Relaxed structures: WCr2Si6

Biaxial strain was applied to WCr2Si6 in the (001) plane. Positive strain is tensile. Indices refer to the conventional cell of the ordered crystal (C222). On the hexagonal axes of the simpler crystal in which Cr and W aren't told apart, (001) is of the type {0001}. The atoms and the rest of the lattice relaxed, so that the only stress is the imposed one.

WCr2Si6 (C222), -1% biaxial strain in the (001) plane, relaxed in PBEsol (VASP):
{"group": "C222", "cell": {"a": 4.428, "b": 7.622, "c": 6.442}, "sites": [["Cr", "4k", 0.25, 0.25, 0.3355], ["Si", "4g", 0, 0.1667, 0], ["Si", "8l", 0.2442, 0.0847, 0.6602], ["W", "2b", 0, 0.5, 0]]}

WCr2Si6 (C222), +1% biaxial strain in the (001) plane, relaxed in PBEsol (VASP):
{"group": "C222", "cell": {"a": 4.518, "b": 7.776, "c": 6.372}, "sites": [["Cr", "4k", 0.25, 0.25, 0.3352], ["Si", "4g", 0, 0.1669, 0], ["Si", "8l", 0.2437, 0.0851, 0.6601], ["W", "2b", 0, 0.5, 0]]}

WCr2Si6 (C222), +2% biaxial strain in the (001) plane, relaxed in PBEsol (VASP):
{"group": "C222", "cell": {"a": 4.562, "b": 7.853, "c": 6.339}, "sites": [["Cr", "4k", 0.25, 0.25, 0.335], ["Si", "4g", 0, 0.167, 0], ["Si", "8l", 0.2435, 0.0853, 0.6601], ["W", "2b", 0, 0.5, 0]]}

WCr2Si6 (C222), +2% biaxial strain in the (001) plane, other dimensions held, relaxed in PBEsol (VASP):
{"group": "C222", "cell": {"a": 4.562, "b": 7.853, "c": 6.406}, "sites": [["Cr", "4k", 0.25, 0.25, 0.3352], ["Si", "4g", 0, 0.167, 0], ["Si", "8l", 0.2437, 0.0851, 0.6603], ["W", "2b", 0, 0.5, 0]]}
